Relaxed structures: ZrCu2Ni2Ga

Biaxial strain was applied to ZrCu2Ni2Ga in the (001) plane. Positive strain is tensile. The atoms and the rest of the lattice relaxed, so that the only stress is the imposed one.

ZrCu2Ni2Ga (Imm2), relaxed in HSE12:
{"group": "Imm2", "cell": {"a": 4.711, "b": 4.936, "c": 6.875}, "sites": [["Cu", "4c", 0.2494, 0, 0.3788], ["Ga", "2b", 0, 0.5, 0.2447], ["Ni", "4d", 0, 0.2486, 0.6287], ["Zr", "2a", 0, 0, 0.9902]]}

ZrCu2Ni2Ga (Imm2), -1% biaxial strain in the (001) plane, relaxed in r2SCAN:
{"group": "Imm2", "cell": {"a": 4.704, "b": 4.856, "c": 6.879}, "sites": [["Cu", "4c", 0.249, 0, 0.3764], ["Ga", "2b", 0, 0.5, 0.246], ["Ni", "4d", 0, 0.2475, 0.628], ["Zr", "2a", 0, 0, 0.9952]]}

ZrCu2Ni2Ga (Imm2), -1% biaxial strain in the (001) plane, relaxed in PBEsol:
{"group": "Imm2", "cell": {"a": 4.69, "b": 4.831, "c": 6.839}, "sites": [["Cu", "4c", 0.2492, 0, 0.3762], ["Ga", "2b", 0, 0.5, 0.2467], ["Ni", "4d", 0, 0.2479, 0.6277], ["Zr", "2a", 0, 0, 0.9956]]}

ZrCu2Ni2Ga (Imm2), -1% biaxial strain in the (001) plane, relaxed in HSE12:
{"group": "Imm2", "cell": {"a": 4.665, "b": 4.887, "c": 6.955}, "sites": [["Cu", "4c", 0.2486, 0, 0.3784], ["Ga", "2b", 0, 0.5, 0.2432], ["Ni", "4d", 0, 0.2479, 0.6298], ["Zr", "2a", 0, 0, 0.9904]]}

ZrCu2Ni2Ga (Imm2), -0.5% biaxial strain in the (001) plane, relaxed in r2SCAN:
{"group": "Imm2", "cell": {"a": 4.727, "b": 4.88, "c": 6.835}, "sites": [["Cu", "4c", 0.2495, 0, 0.3767], ["Ga", "2b", 0, 0.5, 0.2467], ["Ni", "4d", 0, 0.248, 0.6274], ["Zr", "2a", 0, 0, 0.9951]]}

ZrCu2Ni2Ga (Imm2), -0.5% biaxial strain in the (001) plane, relaxed in PBEsol:
{"group": "Imm2", "cell": {"a": 4.714, "b": 4.856, "c": 6.796}, "sites": [["Cu", "4c", 0.2497, 0, 0.3765], ["Ga", "2b", 0, 0.5, 0.2473], ["Ni", "4d", 0, 0.2483, 0.6271], ["Zr", "2a", 0, 0, 0.9955]]}

ZrCu2Ni2Ga (Imm2), -0.5% biaxial strain in the (001) plane, relaxed in HSE12:
{"group": "Imm2", "cell": {"a": 4.688, "b": 4.912, "c": 6.914}, "sites": [["Cu", "4c", 0.249, 0, 0.3786], ["Ga", "2b", 0, 0.5, 0.244], ["Ni", "4d", 0, 0.2482, 0.6292], ["Zr", "2a", 0, 0, 0.9903]]}

ZrCu2Ni2Ga (Imm2), +0.5% biaxial strain in the (001) plane, relaxed in r2SCAN:
{"group": "Imm2", "cell": {"a": 4.775, "b": 4.929, "c": 6.751}, "sites": [["Cu", "4c", 0.2494, 0.5, 0.1226], ["Ga", "2b", 0, 0.5, 0.7522], ["Ni", "4d", 0, 0.249, 0.3738], ["Zr", "2a", 0, 0, 0.0051]]}

ZrCu2Ni2Ga (Imm2), +0.5% biaxial strain in the (001) plane, relaxed in PBEsol:
{"group": "Imm2", "cell": {"a": 4.761, "b": 4.904, "c": 6.713}, "sites": [["Cu", "4c", 0.2493, 0.5, 0.1227], ["Ga", "2b", 0, 0.5, 0.7517], ["Ni", "4d", 0, 0.2493, 0.374], ["Zr", "2a", 0, 0, 0.0048]]}

ZrCu2Ni2Ga (Imm2), +0.5% biaxial strain in the (001) plane, relaxed in HSE12:
{"group": "Imm2", "cell": {"a": 4.736, "b": 4.961, "c": 6.834}, "sites": [["Cu", "4c", 0.2499, 0, 0.6209], ["Ga", "2b", 0, 0.5, 0.7545], ["Ni", "4d", 0, 0.249, 0.3718], ["Zr", "2a", 0, 0, 0.01]]}

ZrCu2Ni2Ga (Imm2), +1% biaxial strain in the (001) plane, relaxed in r2SCAN:
{"group": "Imm2", "cell": {"a": 4.799, "b": 4.954, "c": 6.711}, "sites": [["Cu", "4c", 0.2489, 0.5, 0.1221], ["Ga", "2b", 0, 0.5, 0.7517], ["Ni", "4d", 0, 0.2496, 0.3744], ["Zr", "2a", 0, 0, 0.0052]]}

ZrCu2Ni2Ga (Imm2), +1% biaxial strain in the (001) plane, relaxed in PBEsol:
{"group": "Imm2", "cell": {"a": 4.785, "b": 4.929, "c": 6.673}, "sites": [["Cu", "4c", 0.2488, 0.5, 0.1223], ["Ga", "2b", 0, 0.5, 0.7512], ["Ni", "4d", 0, 0.2499, 0.3746], ["Zr", "2a", 0, 0, 0.005]]}

ZrCu2Ni2Ga (Imm2), +1% biaxial strain in the (001) plane, relaxed in HSE12:
{"group": "Imm2", "cell": {"a": 4.759, "b": 4.986, "c": 6.795}, "sites": [["Cu", "4c", 0.2496, 0.5, 0.1207], ["Ga", "2b", 0, 0.5, 0.7538], ["Ni", "4d", 0, 0.2495, 0.3724], ["Zr", "2a", 0, 0, 0.0101]]}

ZrCu2Ni2Ga (Imm2), +1% biaxial strain in the (001) plane, relaxed in HSE06:
{"group": "Imm2", "cell": {"a": 4.775, "b": 4.991, "c": 6.782}, "sites": [["Cu", "4c", 0.2496, 0.5, 0.1211], ["Ga", "2b", 0, 0.5, 0.7539], ["Ni", "4d", 0, 0.2494, 0.3724], ["Zr", "2a", 0, 0, 0.0091]]}

ZrCu2Ni2Ga (Imm2), +1% biaxial strain in the (001) plane, other dimensions held, relaxed in r2SCAN:
{"group": "Imm2", "cell": {"a": 4.799, "b": 4.954, "c": 6.793}, "sites": [["Cu", "4c", 0.2495, 0.5, 0.1225], ["Ga", "2b", 0, 0.5, 0.7524], ["Ni", "4d", 0, 0.249, 0.3735], ["Zr", "2a", 0, 0, 0.0055]]}

ZrCu2Ni2Ga (Imm2), +1% biaxial strain in the (001) plane, other dimensions held, relaxed in PBEsol:
{"group": "Imm2", "cell": {"a": 4.785, "b": 4.929, "c": 6.754}, "sites": [["Cu", "4c", 0.2494, 0.5, 0.1227], ["Ga", "2b", 0, 0.5, 0.7519], ["Ni", "4d", 0, 0.2493, 0.3738], ["Zr", "2a", 0, 0, 0.0052]]}

ZrCu2Ni2Ga (Imm2), +1% biaxial strain in the (001) plane, other dimensions held, relaxed in HSE12:
{"group": "Imm2", "cell": {"a": 4.759, "b": 4.986, "c": 6.873}, "sites": [["Cu", "4c", 0.2499, 0, 0.6207], ["Ga", "2b", 0, 0.5, 0.7548], ["Ni", "4d", 0, 0.249, 0.3715], ["Zr", "2a", 0, 0, 0.0108]]}
